Relaxed structures: La3Al3Si

Films of La3Al3Si with (010) faces were cut to different thicknesses. Each has the bulk's composition, and bare surfaces. Indices refer to the conventional cell of the ordered crystal (Imm2). The in-plane lattice was held at the bulk's, and all atoms relaxed.

La3Al3Si (Imm2), relaxed in PBEsol:
{"group": "Imm2", "cell": {"a": 4.247, "b": 4.419, "c": 19.279}, "sites": [["Al", "2a", 0, 0, 0.1804], ["Al", "2a", 0, 0, 0.4536], ["Al", "2b", 0, 0.5, 0.7544], ["La", "2a", 0, 0, 0.0009], ["La", "2a", 0, 0, 0.6303], ["La", "2b", 0, 0.5, 0.3215], ["Si", "2b", 0, 0.5, 0.8823]]}

The (010) surface of La3Al3Si (Imm2), 4.4 Å film, relaxed in r2SCAN:
14
Lattice="19.4109 0 0 0 4.2833 0 0 0 15.2096" pbc="T T F"
La 17.01 2.142 6.293
La 13.184 0 6.387
La 9.492 2.142 6.46
Al 4.768 0 6.927
Al 0.961 2.142 6.928
Si 2.307 0 7.07
Al 6.173 2.142 7.117
Al 15.879 0 8.093
Si 12.012 2.142 8.139
Al 10.666 0 8.282
Al 14.473 2.142 8.283
La 19.197 0 8.75
La 3.479 2.142 8.823
La 7.305 0 8.917

The (010) surface of La3Al3Si (Imm2), 4.4 Å film, relaxed in PBEsol:
14
Lattice="19.279 0 0 0 4.2465 0 0 0 15.2096" pbc="T T F"
La 16.857 2.123 6.445
La 9.461 2.123 6.533
La 13.119 0 6.562
Al 4.73 0 6.774
Al 0.92 2.123 6.818
Al 6.163 2.123 6.918
Si 2.278 0 6.972
Si 11.918 2.123 8.238
Al 15.802 0 8.292
Al 10.559 0 8.391
Al 14.369 2.123 8.435
La 3.48 2.123 8.648
La 19.101 0 8.677
La 7.217 0 8.765

The (010) surface of La3Al3Si (Imm2), 6.6 Å film, relaxed in r2SCAN:
21
Lattice="19.4109 0 0 0 4.2833 0 0 0 17.4193" pbc="T T F"
La 16.772 2.142 6.506
Si 2.265 0 6.646
Al 0.921 2.142 6.602
La 9.749 2.142 6.559
Al 4.737 0 6.683
La 13.209 0 6.662
Al 6.207 2.142 6.798
La 7.31 0 8.71
Al 10.623 0 8.71
Al 15.941 0 8.71
La 19.301 0 8.71
La 3.432 2.142 8.71
Si 11.996 2.142 8.71
Al 14.478 2.142 8.71
Al 6.207 2.142 10.621
Al 4.737 0 10.736
Si 2.265 0 10.773
La 13.209 0 10.758
Al 0.921 2.142 10.817
La 9.749 2.142 10.86
La 16.772 2.142 10.913

The (010) surface of La3Al3Si (Imm2), 6.6 Å film, relaxed in PBEsol:
21
Lattice="19.279 0 0 0 4.2465 0 0 0 17.4193" pbc="T T F"
La 16.666 2.123 6.546
La 9.704 2.123 6.583
Si 2.231 0 6.745
La 13.105 0 6.675
Al 0.871 2.123 6.656
Al 4.72 0 6.821
Al 6.201 2.123 6.89
La 7.346 0 8.71
Al 10.558 0 8.71
Al 15.825 0 8.71
La 19.109 0 8.71
La 3.375 2.123 8.71
Si 11.92 2.123 8.71
Al 14.372 2.123 8.71
Al 6.201 2.123 10.529
Al 4.72 0 10.599
Si 2.231 0 10.674
La 13.105 0 10.745
Al 0.871 2.123 10.763
La 9.704 2.123 10.837
La 16.666 2.123 10.873

The (010) surface of La3Al3Si (Imm2), 8.8 Å film, relaxed in r2SCAN:
28
Lattice="19.4109 0 0 0 4.2833 0 0 0 19.6289" pbc="T T F"
La 16.729 2.142 6.414
Al 0.945 2.142 6.547
La 9.733 2.142 6.506
Al 4.774 0 6.605
Si 2.287 0 6.654
La 13.199 0 6.659
Al 6.227 2.142 6.705
Al 15.944 0 8.561
La 19.363 0 8.643
La 7.211 0 8.699
Al 10.574 0 8.682
La 3.482 2.142 8.672
Si 11.96 2.142 8.687
Al 14.476 2.142 8.651
Si 2.255 0 10.942
Al 0.869 2.142 10.947
La 16.917 2.142 10.93
Al 4.771 0 10.977
La 13.187 0 10.956
La 9.658 2.142 10.986
Al 6.239 2.142 11.068
Al 15.932 0 12.924
La 3.494 2.142 12.97
Si 11.992 2.142 12.975
Al 14.48 2.142 13.024
La 0.028 0 13.123
Al 10.65 0 13.082
La 7.024 0 13.215

The (010) surface of La3Al3Si (Imm2), 8.8 Å film, relaxed in PBEsol:
28
Lattice="19.279 0 0 0 4.2465 0 0 0 19.6289" pbc="T T F"
Al 0.89 2.123 6.558
La 9.716 2.123 6.624
La 16.588 2.123 6.573
Si 2.25 0 6.699
Al 4.761 0 6.721
La 13.107 0 6.818
Al 6.231 2.123 6.791
La 19.174 0 8.62
La 3.416 2.123 8.619
La 7.259 0 8.705
Al 15.831 0 8.694
Al 10.504 0 8.795
Si 11.879 2.123 8.803
Al 14.37 2.123 8.826
Si 2.239 0 10.826
Al 4.731 0 10.803
Al 0.864 2.123 10.834
Al 6.192 2.123 10.935
La 16.898 2.123 10.923
La 13.055 0 11.01
La 9.535 2.123 11.009
Al 15.871 0 12.838
La 3.467 2.123 12.811
Si 11.889 2.123 12.93
Al 14.401 2.123 12.908
La 0.076 0 13.005
La 6.948 0 13.056
Al 10.53 0 13.071

The (010) surface of La3Al3Si (Imm2), 11.0 Å film, relaxed in r2SCAN:
35
Lattice="19.4109 0 0 0 4.2833 0 0 0 21.8385" pbc="T T F"
La 16.726 2.142 6.414
Al 4.737 0 6.495
Al 0.933 2.142 6.533
La 9.754 2.142 6.475
Si 2.269 0 6.607
La 13.214 0 6.624
Al 6.199 2.142 6.58
La 7.177 0 8.575
Al 10.592 0 8.635
Al 15.941 0 8.579
La 19.361 0 8.623
La 3.497 2.142 8.65
Si 11.98 2.142 8.659
Al 14.477 2.142 8.675
Si 2.294 0 10.919
Al 4.797 0 10.919
La 13.182 0 10.919
Al 0.916 2.142 10.919
Al 6.216 2.142 10.919
La 9.718 2.142 10.919
La 16.866 2.142 10.919
Al 10.592 0 13.203
La 19.361 0 13.215
La 3.497 2.142 13.188
Si 11.98 2.142 13.18
Al 14.477 2.142 13.164
La 7.177 0 13.263
Al 15.941 0 13.26
Si 2.269 0 15.231
La 13.214 0 15.214
Al 4.737 0 15.343
Al 0.933 2.142 15.306
Al 6.199 2.142 15.259
La 9.754 2.142 15.363
La 16.726 2.142 15.425

The (010) surface of La3Al3Si (Imm2), 11.0 Å film, relaxed in PBEsol:
35
Lattice="19.279 0 0 0 4.2465 0 0 0 21.8385" pbc="T T F"
La 16.62 2.123 6.538
La 9.691 2.123 6.578
Al 4.726 0 6.696
La 13.114 0 6.719
Al 0.898 2.123 6.665
Al 6.208 2.123 6.75
Si 2.252 0 6.774
La 7.198 0 8.681
Al 10.525 0 8.704
Al 15.823 0 8.657
La 19.183 0 8.698
La 3.453 2.123 8.727
Si 11.898 2.123 8.723
Al 14.372 2.123 8.77
Si 2.26 0 10.919
Al 4.756 0 10.919
La 13.06 0 10.919
Al 0.883 2.123 10.919
Al 6.181 2.123 10.919
La 9.612 2.123 10.919
La 16.804 2.123 10.919
Al 10.525 0 13.134
La 19.183 0 13.141
La 3.453 2.123 13.111
Si 11.898 2.123 13.116
Al 14.372 2.123 13.069
La 7.198 0 13.157
Al 15.823 0 13.181
Si 2.252 0 15.064
Al 4.726 0 15.143
La 13.114 0 15.12
Al 6.208 2.123 15.089
Al 0.898 2.123 15.174
La 9.691 2.123 15.26
La 16.62 2.123 15.301
